Relaxed structures: W2MnB2

In W2MnB2, one Mn atom in 6 was replaced by Fe or Re. All runs used one cell of 30 atoms, in which the atoms and the lattice relaxed.

W2MnB2 (P4/mbm), spin-polarized, not the ground state, relaxed in r2SCAN:
{"group": "P4/mbm", "cell": {"a": 5.805, "c": 3.153}, "sites": [["B", "4h", 0.1126, 0.3874, 0.5], ["Mn", "2b", 0, 0, 0.5], ["W", "4g", 0.1786, 0.6786, 0]]}

W2MnB2 (P4/mbm), spin-polarized, not the ground state, relaxed in HSE06:
{"group": "P4/mbm", "cell": {"a": 5.84, "c": 3.155}, "sites": [["B", "4h", 0.1111, 0.3889, 0.5], ["Mn", "2b", 0, 0, 0.5], ["W", "4g", 0.1775, 0.6775, 0]]}

W2MnB2 (P4/mbm), spin-polarized, not the ground state, relaxed in HSE12:
{"group": "P4/mbm", "cell": {"a": 5.849, "c": 3.157}, "sites": [["B", "4h", 0.1105, 0.3895, 0.5], ["Mn", "2b", 0, 0, 0.5], ["W", "4g", 0.1768, 0.6768, 0]]}

Fe substituting for Mn in W2MnB2 (P4/mbm), 1 in 6, spin-polarized, not the ground state, relaxed in r2SCAN:
{"group": "P4/m", "cell": {"a": 5.793, "c": 9.458}, "sites": [["B", "4j", 0.1132, 0.3884, 0], ["B", "8l", 0.1133, 0.3876, 0.3333], ["Fe", "1a", 0, 0, 0], ["Mn", "1c", 0.5, 0.5, 0], ["Mn", "2g", 0, 0, 0.3329], ["Mn", "2h", 0.5, 0.5, 0.3329], ["W", "4k", 0.1783, 0.6786, 0.5], ["W", "8l", 0.1783, 0.6792, 0.1665]]}

Fe substituting for Mn in W2MnB2 (P4/mbm), 1 in 6, spin-polarized, not the ground state, relaxed in PBEsol:
{"group": "P4/m", "cell": {"a": 5.732, "c": 9.468}, "sites": [["B", "4j", 0.1145, 0.3851, 0], ["B", "8l", 0.1152, 0.3854, 0.3333], ["Fe", "1a", 0, 0, 0], ["Mn", "1c", 0.5, 0.5, 0], ["Mn", "2g", 0, 0, 0.3327], ["Mn", "2h", 0.5, 0.5, 0.3333], ["W", "4k", 0.1775, 0.6778, 0.5], ["W", "8l", 0.1778, 0.6778, 0.1667]]}

Fe substituting for Mn in W2MnB2 (P4/mbm), 1 in 6, spin-polarized, not the ground state, relaxed in HSE06:
{"group": "P4/m", "cell": {"a": 5.832, "c": 9.455}, "sites": [["B", "4j", 0.1116, 0.3893, 0], ["B", "8l", 0.1117, 0.3889, 0.3331], ["Fe", "1a", 0, 0, 0], ["Mn", "1c", 0.5, 0.5, 0], ["Mn", "2g", 0, 0, 0.3336], ["Mn", "2h", 0.5, 0.5, 0.3324], ["W", "4k", 0.1778, 0.6775, 0.5], ["W", "8l", 0.1769, 0.6787, 0.1661]]}

Fe substituting for Mn in W2MnB2 (P4/mbm), 1 in 6, spin-polarized, not the ground state, relaxed in HSE12 (doubtful):
{"group": "P4/m", "cell": {"a": 5.84, "c": 9.462}, "sites": [["B", "4j", 0.1111, 0.3894, 0], ["B", "8l", 0.1111, 0.3892, 0.3332], ["Fe", "1a", 0, 0, 0], ["Mn", "1c", 0.5, 0.5, 0], ["Mn", "2g", 0, 0, 0.3337], ["Mn", "2h", 0.5, 0.5, 0.3327], ["W", "4k", 0.1771, 0.6769, 0.5], ["W", "8l", 0.1762, 0.6781, 0.166]]}

Re substituting for Mn in W2MnB2 (P4/mbm), 1 in 6, spin-polarized, not the ground state, relaxed in r2SCAN:
{"group": "P4/m", "cell": {"a": 5.827, "c": 9.47}, "sites": [["B", "4j", 0.1141, 0.3866, 0], ["B", "8l", 0.1129, 0.3866, 0.3346], ["Mn", "1c", 0.5, 0.5, 0], ["Mn", "2g", 0, 0, 0.3296], ["Mn", "2h", 0.5, 0.5, 0.3359], ["Re", "1a", 0, 0, 0], ["W", "4k", 0.177, 0.6788, 0.5], ["W", "8l", 0.1808, 0.673, 0.1692]]}

Re substituting for Mn in W2MnB2 (P4/mbm), 1 in 6, spin-polarized, not the ground state, relaxed in PBEsol:
{"group": "P4/m", "cell": {"a": 5.778, "c": 9.453}, "sites": [["B", "4j", 0.1168, 0.387, 0], ["B", "8l", 0.1146, 0.3848, 0.3348], ["Mn", "1c", 0.5, 0.5, 0], ["Mn", "2g", 0, 0, 0.3264], ["Mn", "2h", 0.5, 0.5, 0.3394], ["Re", "1a", 0, 0, 0], ["W", "4k", 0.1749, 0.6804, 0.5], ["W", "8l", 0.181, 0.6716, 0.1697]]}

Re substituting for Mn in W2MnB2 (P4/mbm), 1 in 6, spin-polarized, not the ground state, relaxed in HSE06 (doubtful):
{"group": "P4/m", "cell": {"a": 5.856, "c": 9.476}, "sites": [["B", "4j", 0.1114, 0.3854, 0], ["B", "8l", 0.1113, 0.3884, 0.3342], ["Mn", "1c", 0.5, 0.5, 0], ["Mn", "2g", 0, 0, 0.3318], ["Mn", "2h", 0.5, 0.5, 0.3344], ["Re", "1a", 0, 0, 0], ["W", "4k", 0.1772, 0.6769, 0.5], ["W", "8l", 0.1795, 0.6744, 0.1685]]}

Re substituting for Mn in W2MnB2 (P4/mbm), 1 in 6, spin-polarized, not the ground state, relaxed in HSE12 (doubtful):
{"group": "P4/m", "cell": {"a": 5.861, "c": 9.477}, "sites": [["B", "4j", 0.1111, 0.3851, 0], ["B", "8l", 0.1109, 0.3887, 0.3341], ["Mn", "1c", 0.5, 0.5, 0], ["Mn", "2g", 0, 0, 0.3321], ["Mn", "2h", 0.5, 0.5, 0.3343], ["Re", "1a", 0, 0, 0], ["W", "4k", 0.177, 0.6765, 0.5], ["W", "8l", 0.1788, 0.6746, 0.1682]]}
